Relaxed structures: Cs2ThBr5I

In Cs2ThBr5I, one Cs atom in 8 was replaced by Sr or Ba. All runs used one cell of 36 atoms, in which the atoms and the lattice relaxed.

Cs2ThBr5I (I4mm), relaxed in r2SCAN:
{"group": "I4mm", "cell": {"a": 8.097, "c": 11.598}, "sites": [["Br", "2a", 0, 0, 0.995], ["Br", "8c", 0.2475, 0.2475, 0.7452], ["Cs", "4b", 0, 0.5, 0.4996], ["I", "2a", 0, 0, 0.4838], ["Th", "2a", 0, 0, 0.7501]]}

Cs2ThBr5I (I4mm), relaxed in r2SCAN+D4:
{"group": "I4mm", "cell": {"a": 8.022, "c": 11.508}, "sites": [["Br", "2a", 0, 0, 0.997], ["Br", "8c", 0.2495, 0.2495, 0.745], ["Cs", "4b", 0, 0.5, 0.4994], ["I", "2a", 0, 0, 0.4828], ["Th", "2a", 0, 0, 0.7505]]}

Sr substituting for Cs in Cs2ThBr5I (I4mm), 1 in 8, spin-polarized, relaxed in r2SCAN (doubtful: the result may have an error that comes from the set-up or the analysis):
{"group": "Fmm2", "cell": {"a": 15.894, "b": 16.0, "c": 24.012}, "sites": [["Br", "8c", 0, 0.1959, 0.2428], ["Br", "8d", 0.2412, 0, 0.9875], ["Br", "16e", 0.1154, 0.1245, 0.3803], ["Br", "16e", 0.1204, 0.1311, 0.6388], ["Br", "16e", 0.1296, 0.1266, 0.8553], ["Br", "16e", 0.133, 0.1253, 0.1077], ["Cs", "4a", 0, 0, 0.52], ["Cs", "4a", 0, 0, 0.7478], ["Cs", "4a", 0, 0, 0.9988], ["Cs", "8b", 0.25, 0.25, 0.2455], ["Cs", "8b", 0.25, 0.25, 0.4945], ["I", "8c", 0, 0.2424, 0.4981], ["I", "8d", 0.1961, 0, 0.2422], ["Sr", "4a", 0, 0, 0.3119], ["Th", "8c", 0, 0.2369, 0.1269], ["Th", "8d", 0.2449, 0, 0.3683]]}

Sr substituting for Cs in Cs2ThBr5I (I4mm), 1 in 8, spin-polarized, relaxed in PBEsol (doubtful: the result may have an error that comes from the set-up or the analysis):
{"group": "Fmm2", "cell": {"a": 15.615, "b": 15.714, "c": 23.626}, "sites": [["Br", "8c", 0, 0.1928, 0.2433], ["Br", "8d", 0.2409, 0, 0.9876], ["Br", "16e", 0.1153, 0.1258, 0.3798], ["Br", "16e", 0.1211, 0.13, 0.64], ["Br", "16e", 0.1281, 0.1272, 0.8548], ["Br", "16e", 0.1348, 0.1247, 0.1066], ["Cs", "4a", 0, 0, 0.5243], ["Cs", "4a", 0, 0, 0.7482], ["Cs", "4a", 0, 0, 0.9997], ["Cs", "8b", 0.25, 0.25, 0.2463], ["Cs", "8b", 0.25, 0.25, 0.4936], ["I", "8c", 0, 0.2406, 0.4975], ["I", "8d", 0.1956, 0, 0.2413], ["Sr", "4a", 0, 0, 0.3123], ["Th", "8c", 0, 0.2367, 0.1271], ["Th", "8d", 0.2451, 0, 0.3679]]}

Sr substituting for Cs in Cs2ThBr5I (I4mm), 1 in 8, spin-polarized, relaxed in r2SCAN+D4 (doubtful: the result may have an error that comes from the set-up or the analysis):
{"group": "Fmm2", "cell": {"a": 15.743, "b": 15.832, "c": 23.75}, "sites": [["Br", "8c", 0, 0.1964, 0.2438], ["Br", "8d", 0.2446, 0, 0.9897], ["Br", "16e", 0.1156, 0.126, 0.3796], ["Br", "16e", 0.1216, 0.13, 0.6378], ["Br", "16e", 0.127, 0.1276, 0.8575], ["Br", "16e", 0.1339, 0.1239, 0.1077], ["Cs", "4a", 0, 0, 0.5184], ["Cs", "4a", 0, 0, 0.7476], ["Cs", "4a", 0, 0, 0.9957], ["Cs", "8b", 0.25, 0.25, 0.2465], ["Cs", "8b", 0.25, 0.25, 0.4945], ["I", "8c", 0, 0.2439, 0.4964], ["I", "8d", 0.1997, 0, 0.2415], ["Sr", "4a", 0, 0, 0.3101], ["Th", "8c", 0, 0.2369, 0.1264], ["Th", "8d", 0.2459, 0, 0.3692]]}

Ba substituting for Cs in Cs2ThBr5I (I4mm), 1 in 8, spin-polarized, relaxed in r2SCAN (doubtful: the result may have an error that comes from the set-up or the analysis):
{"group": "Fmm2", "cell": {"a": 15.943, "b": 16.062, "c": 23.917}, "sites": [["Ba", "4a", 0, 0, 0.3057], ["Br", "8c", 0, 0.2022, 0.243], ["Br", "8d", 0.2428, 0, 0.989], ["Br", "16e", 0.1196, 0.1265, 0.38], ["Br", "16e", 0.1207, 0.1315, 0.6365], ["Br", "16e", 0.1276, 0.1257, 0.8585], ["Br", "16e", 0.1315, 0.1246, 0.1087], ["Cs", "4a", 0, 0, 0.5195], ["Cs", "4a", 0, 0, 0.748], ["Cs", "4a", 0, 0, 0.9963], ["Cs", "8b", 0.25, 0.25, 0.2471], ["Cs", "8b", 0.25, 0.25, 0.4955], ["I", "8c", 0, 0.2433, 0.4965], ["I", "8d", 0.2128, 0, 0.2407], ["Th", "8c", 0, 0.2379, 0.1256], ["Th", "8d", 0.2465, 0, 0.3693]]}

Ba substituting for Cs in Cs2ThBr5I (I4mm), 1 in 8, spin-polarized, relaxed in PBEsol (doubtful: the result may have an error that comes from the set-up or the analysis):
{"group": "Fmm2", "cell": {"a": 15.68, "b": 15.758, "c": 23.524}, "sites": [["Ba", "4a", 0, 0, 0.3075], ["Br", "8c", 0, 0.2024, 0.2442], ["Br", "8d", 0.2392, 0, 0.989], ["Br", "16e", 0.1192, 0.1269, 0.3812], ["Br", "16e", 0.1214, 0.1287, 0.6364], ["Br", "16e", 0.127, 0.1271, 0.856], ["Br", "16e", 0.1333, 0.125, 0.1091], ["Cs", "4a", 0, 0, 0.0009], ["Cs", "4a", 0, 0, 0.5193], ["Cs", "4a", 0, 0, 0.7477], ["Cs", "8b", 0.25, 0.25, 0.2458], ["Cs", "8b", 0.25, 0.25, 0.4961], ["I", "8c", 0, 0.2438, 0.496], ["I", "8d", 0.2094, 0, 0.2401], ["Th", "8c", 0, 0.2391, 0.1262], ["Th", "8d", 0.2473, 0, 0.3688]]}

Ba substituting for Cs in Cs2ThBr5I (I4mm), 1 in 8, spin-polarized, relaxed in r2SCAN+D4 (doubtful: the result may have an error that comes from the set-up or the analysis):
{"group": "Fmm2", "cell": {"a": 15.8, "b": 15.911, "c": 23.662}, "sites": [["Ba", "4a", 0, 0, 0.3039], ["Br", "8c", 0, 0.2047, 0.2442], ["Br", "8d", 0.2465, 0, 0.9911], ["Br", "16e", 0.1195, 0.128, 0.3791], ["Br", "16e", 0.1219, 0.1301, 0.635], ["Br", "16e", 0.1256, 0.1265, 0.8606], ["Br", "16e", 0.1321, 0.1232, 0.1092], ["Cs", "4a", 0, 0, 0.5177], ["Cs", "4a", 0, 0, 0.7476], ["Cs", "4a", 0, 0, 0.9939], ["Cs", "8b", 0.25, 0.25, 0.2477], ["Cs", "8b", 0.25, 0.25, 0.4962], ["I", "8c", 0, 0.245, 0.495], ["I", "8d", 0.2162, 0, 0.2401], ["Th", "8c", 0, 0.2382, 0.1252], ["Th", "8d", 0.2471, 0, 0.3701]]}

Ba substituting for Cs in Cs2ThBr5I (I4mm), 1 in 8, spin-polarized, relaxed in HSE06 (doubtful: the result may have an error that comes from the set-up or the analysis):
{"group": "Fmm2", "cell": {"a": 16.144, "b": 16.337, "c": 24.562}, "sites": [["Ba", "4a", 0, 0, 0.3131], ["Br", "8c", 0, 0.1974, 0.2399], ["Br", "8d", 0.2338, 0, 0.9816], ["Br", "16e", 0.1184, 0.1345, 0.6405], ["Br", "16e", 0.1206, 0.1248, 0.3825], ["Br", "16e", 0.1299, 0.1278, 0.1065], ["Br", "16e", 0.1341, 0.1231, 0.8508], ["Cs", "4a", 0, 0, 0.0045], ["Cs", "4a", 0, 0, 0.5297], ["Cs", "4a", 0, 0, 0.7499], ["Cs", "8b", 0.25, 0.25, 0.2463], ["Cs", "8b", 0.25, 0.25, 0.4946], ["I", "8c", 0, 0.2353, 0.5019], ["I", "8d", 0.2018, 0, 0.2423], ["Th", "8c", 0, 0.2374, 0.1272], ["Th", "8d", 0.2431, 0, 0.3661]]}
